Relaxed structures: Ta3TiC4

In Ta3TiC4, one Ti atom in 4 was replaced by Mn, Zr or Nb. All runs used one cell of 32 atoms, in which the atoms and the lattice relaxed.

Mn substituting for Ti in Ta3TiC4 (Pm-3m), 1 in 4, spin-polarized, relaxed in PBE (VASP):
{"group": "Im-3m", "cell": {"a": 8.884}, "sites": [["C", "8c", 0.25, 0.25, 0.25], ["C", "12d", 0, 0.25, 0.5], ["C", "12e", 0, 0, 0.2467], ["Mn", "2a", 0, 0, 0], ["Ta", "24h", 0, 0.2507, 0.2507], ["Ti", "6b", 0, 0, 0.5]]}

Zr substituting for Ti in Ta3TiC4 (Pm-3m), 1 in 4, relaxed in PBE (VASP):
{"group": "Im-3m", "cell": {"a": 8.935}, "sites": [["C", "8c", 0.25, 0.25, 0.25], ["C", "12d", 0, 0.25, 0.5], ["C", "12e", 0, 0, 0.256], ["Ta", "24h", 0, 0.2522, 0.2522], ["Ti", "6b", 0, 0, 0.5], ["Zr", "2a", 0, 0, 0]]}

Nb substituting for Ti in Ta3TiC4 (Pm-3m), 1 in 4, relaxed in PBE (VASP):
{"group": "Im-3m", "cell": {"a": 8.911}, "sites": [["C", "8c", 0.25, 0.25, 0.25], ["C", "12d", 0, 0.25, 0.5], ["C", "12e", 0, 0, 0.2535], ["Nb", "2a", 0, 0, 0], ["Ta", "24h", 0, 0.2504, 0.2504], ["Ti", "6b", 0, 0, 0.5]]}

Nb substituting for Ti in Ta3TiC4 (Pm-3m), 1 in 4, relaxed in r2SCAN (GPAW):
{"group": "Im-3m", "cell": {"a": 8.888}, "sites": [["C", "8c", 0.25, 0.25, 0.25], ["C", "12d", 0, 0.25, 0.5], ["C", "12e", 0, 0, 0.2535], ["Nb", "2a", 0, 0, 0], ["Ta", "24h", 0, 0.2504, 0.2504], ["Ti", "6b", 0, 0, 0.5]]}
